Relaxed structures: BiSbSeTe2

In BiSbSeTe2, every Sb atom was replaced by P, Sc or As. Each began in the structure of BiSbSeTe2, and the atoms and the lattice relaxed within its symmetry.

BiPSeTe2 (R3m), unstable to distortion according to a learned potential, relaxed in PBE+D3(BJ):
{"group": "R3m", "cell": {"a": 4.047, "c": 28.617}, "sites": [["Bi", "3a", 0, 0, 0.6087], ["P", "3a", 0, 0, 0.3953], ["Se", "3a", 0, 0, 0.009], ["Te", "3a", 0, 0, 0.2082], ["Te", "3a", 0, 0, 0.7789]]}

BiAsSeTe2 (R3m), relaxed in PBE+D3(BJ):
{"group": "R3m", "cell": {"a": 4.124, "c": 28.915}, "sites": [["As", "3a", 0, 0, 0.3952], ["Bi", "3a", 0, 0, 0.6077], ["Se", "3a", 0, 0, 0.0061], ["Te", "3a", 0, 0, 0.2094], ["Te", "3a", 0, 0, 0.7815]]}
